Relaxed structures: SrAg2Zn

In SrAg2Zn, every Zn atom was replaced by Al, Cu or Au. Each began in the structure of SrAg2Zn, and the atoms and the lattice relaxed within its symmetry.

SrAg2Zn (R3m), relaxed in AM05 (VASP):
{"group": "R3m", "cell": {"a": 4.556, "c": 15.875}, "sites": [["Ag", "3a", 0, 0, 0.519], ["Ag", "3a", 0, 0, 0.8012], ["Sr", "3a", 0, 0, 0.0005], ["Zn", "3a", 0, 0, 0.1994]]}

SrAg2Zn (R3m), relaxed in rMS-RPBEl (VASP):
{"group": "R3m", "cell": {"a": 4.609, "c": 16.411}, "sites": [["Ag", "3a", 0, 0, 0.1962], ["Ag", "3a", 0, 0, 0.4805], ["Sr", "3a", 0, 0, 0.9995], ["Zn", "3a", 0, 0, 0.8037]]}

SrAg2Zn (R3m), relaxed in r2SCAN+SOC (our DFT code):
{"group": "R3m", "cell": {"a": 4.579, "c": 16.096}, "sites": [["Ag", "3a", 0, 0, 0.1993], ["Ag", "3a", 0, 0, 0.4799], ["Sr", "3a", 0, 0, 0], ["Zn", "3a", 0, 0, 0.8008]]}

SrAg2Zn (R3m), relaxed in HSE06 (our DFT code):
{"group": "R3m", "cell": {"a": 4.658, "c": 16.138}, "sites": [["Ag", "3a", 0, 0, 0.198], ["Ag", "3a", 0, 0, 0.4828], ["Sr", "3a", 0, 0, 0.9989], ["Zn", "3a", 0, 0, 0.8002]]}

SrAg2Zn (R3m), relaxed in vdW-DF-cx (SIESTA):
{"group": "R3m", "cell": {"a": 4.574, "c": 15.678}, "sites": [["Ag", "3a", 0, 0, 0.5185], ["Ag", "3a", 0, 0, 0.7977], ["Sr", "3a", 0, 0, 0.0013], ["Zn", "3a", 0, 0, 0.2026]]}

SrAg2Al (R3m), relaxed in PBEsol (our DFT code):
{"group": "R3m", "cell": {"a": 4.533, "c": 16.541}, "sites": [["Ag", "3a", 0, 0, 0.5248], ["Ag", "3a", 0, 0, 0.8037], ["Al", "3a", 0, 0, 0.1936], ["Sr", "3a", 0, 0, 0.998]]}

SrAg2Al (R3m), relaxed in r2SCAN+SOC (our DFT code):
{"group": "R3m", "cell": {"a": 4.573, "c": 16.795}, "sites": [["Ag", "3a", 0, 0, 0.1953], ["Ag", "3a", 0, 0, 0.476], ["Al", "3a", 0, 0, 0.8065], ["Sr", "3a", 0, 0, 0.0021]]}

SrAg2Al (R3m), relaxed in HSE06 (our DFT code):
{"group": "R3m", "cell": {"a": 4.622, "c": 16.793}, "sites": [["Ag", "3a", 0, 0, 0.5216], ["Ag", "3a", 0, 0, 0.8054], ["Al", "3a", 0, 0, 0.1951], ["Sr", "3a", 0, 0, 0.9981]]}

SrAg2Al (R3m), relaxed in vdW-DF-cx (SIESTA):
{"group": "R3m", "cell": {"a": 4.575, "c": 16.301}, "sites": [["Ag", "3a", 0, 0, 0.2001], ["Ag", "3a", 0, 0, 0.477], ["Al", "3a", 0, 0, 0.8021], ["Sr", "3a", 0, 0, 0.0007]]}

SrAg2Cu (R3m), relaxed in PBEsol (our DFT code):
{"group": "R3m", "cell": {"a": 4.492, "c": 15.527}, "sites": [["Ag", "3a", 0, 0, 0.5216], ["Ag", "3a", 0, 0, 0.8007], ["Cu", "3a", 0, 0, 0.1968], ["Sr", "3a", 0, 0, 0.0011]]}

SrAg2Cu (R3m), relaxed in r2SCAN+SOC (our DFT code):
{"group": "R3m", "cell": {"a": 4.524, "c": 15.825}, "sites": [["Ag", "3a", 0, 0, 0.5221], ["Ag", "3a", 0, 0, 0.8008], ["Cu", "3a", 0, 0, 0.1965], ["Sr", "3a", 0, 0, 0.0007]]}

SrAg2Cu (R3m), relaxed in HSE06 (our DFT code):
{"group": "R3m", "cell": {"a": 4.6, "c": 15.87}, "sites": [["Ag", "3a", 0, 0, 0.1995], ["Ag", "3a", 0, 0, 0.4795], ["Cu", "3a", 0, 0, 0.8022], ["Sr", "3a", 0, 0, 0.9987]]}

SrAg2Cu (R3m), relaxed in vdW-DF-cx (SIESTA):
{"group": "R3m", "cell": {"a": 4.523, "c": 15.491}, "sites": [["Ag", "3a", 0, 0, 0.5214], ["Ag", "3a", 0, 0, 0.7976], ["Cu", "3a", 0, 0, 0.2001], ["Sr", "3a", 0, 0, 0.001]]}

SrAg2Au (R3m), relaxed in AM05 (VASP):
{"group": "R3m", "cell": {"a": 4.667, "c": 15.297}, "sites": [["Ag", "3a", 0, 0, 0.5055], ["Ag", "3a", 0, 0, 0.8006], ["Au", "3a", 0, 0, 0.2102], ["Sr", "3a", 0, 0, 0.0038]]}

SrAg2Au (R3m), relaxed in rMS-RPBEl (VASP):
{"group": "R3m", "cell": {"a": 4.714, "c": 15.783}, "sites": [["Ag", "3a", 0, 0, 0.5065], ["Ag", "3a", 0, 0, 0.8026], ["Au", "3a", 0, 0, 0.2075], ["Sr", "3a", 0, 0, 0.0035]]}

SrAg2Au (R3m), relaxed in r2SCAN+SOC (our DFT code):
{"group": "R3m", "cell": {"a": 4.694, "c": 15.442}, "sites": [["Ag", "3a", 0, 0, 0.2002], ["Ag", "3a", 0, 0, 0.4955], ["Au", "3a", 0, 0, 0.7881], ["Sr", "3a", 0, 0, 0.9961]]}

SrAg2Au (R3m), relaxed in HSE06 (our DFT code):
{"group": "R3m", "cell": {"a": 4.759, "c": 15.452}, "sites": [["Ag", "3a", 0, 0, 0.5067], ["Ag", "3a", 0, 0, 0.7999], ["Au", "3a", 0, 0, 0.2101], ["Sr", "3a", 0, 0, 0.0034]]}

SrAg2Au (R3m), relaxed in vdW-DF-cx (SIESTA):
{"group": "R3m", "cell": {"a": 4.694, "c": 15.095}, "sites": [["Ag", "3a", 0, 0, 0.2038], ["Ag", "3a", 0, 0, 0.4968], ["Au", "3a", 0, 0, 0.7838], ["Sr", "3a", 0, 0, 0.9954]]}

SrAg2Al (R3m), held on the lattice of SrAg2Zn, relaxed in r2SCAN (our DFT code):
{"group": "R3m", "cell": {"a": 4.582, "c": 16.088}, "sites": [["Ag", "3a", 0, 0, 0.5213], ["Ag", "3a", 0, 0, 0.803], ["Al", "3a", 0, 0, 0.197], ["Sr", "3a", 0, 0, 0.9988]]}

SrAg2Al (R3m), held on the lattice of SrAg2Zn, relaxed in PBEsol (our DFT code):
{"group": "R3m", "cell": {"a": 4.544, "c": 15.788}, "sites": [["Ag", "3a", 0, 0, 0.1987], ["Ag", "3a", 0, 0, 0.4779], ["Al", "3a", 0, 0, 0.8023], ["Sr", "3a", 0, 0, 0.001]]}

SrAg2Al (R3m), held on the lattice of SrAg2Zn, relaxed in r2SCAN+SOC (our DFT code):
{"group": "R3m", "cell": {"a": 4.579, "c": 16.095}, "sites": [["Ag", "3a", 0, 0, 0.5213], ["Ag", "3a", 0, 0, 0.8029], ["Al", "3a", 0, 0, 0.197], ["Sr", "3a", 0, 0, 0.9989]]}

SrAg2Al (R3m), held on the lattice of SrAg2Zn, relaxed in HSE06 (our DFT code):
{"group": "R3m", "cell": {"a": 4.658, "c": 16.141}, "sites": [["Ag", "3a", 0, 0, 0.5182], ["Ag", "3a", 0, 0, 0.8042], ["Al", "3a", 0, 0, 0.1985], ["Sr", "3a", 0, 0, 0.9991]]}

SrAg2Al (R3m), held on the lattice of SrAg2Zn, relaxed in vdW-DF-cx (SIESTA):
{"group": "R3m", "cell": {"a": 4.574, "c": 15.679}, "sites": [["Ag", "3a", 0, 0, 0.2023], ["Ag", "3a", 0, 0, 0.4796], ["Al", "3a", 0, 0, 0.7983], ["Sr", "3a", 0, 0, 0.9998]]}
